Crystal record: SbAl3As4 (P3m1)

This crystal was modelled from InAl3As4 (P3m1; itself made from AlAs by substitution) by replacing In by Sb.

r2SCAN: meta-GGA DFT (our DFT code), gave the structure
PBEsol: plane-wave DFT (our DFT code), relaxed for itself
PET-OMAD-S: machine-learned potential, relaxed for itself
rev-vdW-DF2: plane-wave DFT (VASP), relaxed for itself

Computing times, on virtual CPUs of a shared Intel Xeon server
Method | k-points | One run
r2SCAN (our DFT code) | 10×10×3 | 1.7 min on 1 CPU
r2SCAN (VASP) | 10×10×3 | not given
PBEsol (our DFT code) | 10×10×3 | 67 s on 1 CPU
rev-vdW-DF2 (VASP) | 10×10×3 | not given
SCAN (GPAW) | 10×10×3 | not given
HSE06 (our DFT code) | 10×10×3 | 1.8 min on 8 CPUs
PET-OMAD-S | n/a | under 1 s on 1 CPU
One run is the wall time to compute the 8-atom cell from scratch, at fixed geometry with those k-points, plus any analysis of its bands, orbitals and charges, which differs between methods.

A machine-learned potential finds that this structure, once disturbed, distorts and gains at least 57 meV per atom. The density of states is a broadened average over interpolated bands, and can be 20% or more from the value at the Fermi level itself.

The crystal is trigonal (P3m1). Its primitive cell in fractional coordinates:
a, b, c = 4.031, 4.031, 14.456 Å; α, β, γ = 90°, 90°, 120°
Al 0.6667 0.3333 0.9779
Al 0.6667 0.3333 0.5242
Al 0 0 0.7513
As 0.6667 0.3333 0.1524
As 0 0 0.471
As 0.6667 0.3333 0.6988
As 0 0 0.9261
Sb 0 0 0.2501

Method | Formation energy (eV/atom) | Volume per atom (Å³) | Density of states at E_F (states/eV per atom) | Highest phonon at Γ (cm⁻¹)
r2SCAN | −0.320 | 25.43 | 0.18 | 362
PBEsol | −0.175 | 25.17 | 0.24 | 356
PET-OMAD-S | −0.180 | 25.16 | n/a | 363
rev-vdW-DF2 | −0.223 | 25.74 | 0.25 | n/a

It has no band gap in r2SCAN, and the states at the Fermi level are mainly As p. The tight-binding model GFN1-xTB disagrees on the volume per atom, giving 23.22 Å³.

At 0 K, r2SCAN finds a vibration that is very soft or unstable.